Relaxed structures: CuGaSnSe4

In CuGaSnSe4, every Cu atom was replaced by Li or Au. Each began in the structure of CuGaSnSe4, and the atoms and the lattice relaxed within its symmetry.

LiGaSnSe4 (I-4), relaxed in PBEsol (VASP):
{"group": "I-4", "cell": {"a": 5.773, "c": 10.798}, "sites": [["Ga", "2b", 0, 0, 0.5], ["Li", "2a", 0, 0, 0], ["Se", "8g", 0.2206, 0.7402, 0.3703], ["Sn", "2d", 0, 0.5, 0.75]]}

LiGaSnSe4 (I-4), relaxed in r2SCAN (VASP):
{"group": "I-4", "cell": {"a": 5.884, "c": 10.789}, "sites": [["Ga", "2b", 0, 0, 0.5], ["Li", "2a", 0, 0, 0], ["Se", "8g", 0.2267, 0.7495, 0.3725], ["Sn", "2d", 0, 0.5, 0.75]]}

AuGaSnSe4 (I-4), relaxed in PBEsol (VASP):
{"group": "I-4", "cell": {"a": 5.683, "c": 11.112}, "sites": [["Au", "2a", 0, 0, 0], ["Ga", "2b", 0, 0, 0.5], ["Se", "8g", 0.2114, 0.734, 0.3674], ["Sn", "2d", 0, 0.5, 0.75]]}

AuGaSnSe4 (I-4), relaxed in r2SCAN (VASP):
{"group": "I-4", "cell": {"a": 5.797, "c": 11.121}, "sites": [["Au", "2a", 0, 0, 0], ["Ga", "2b", 0, 0, 0.5], ["Se", "8g", 0.2177, 0.745, 0.3692], ["Sn", "2d", 0, 0.5, 0.75]]}
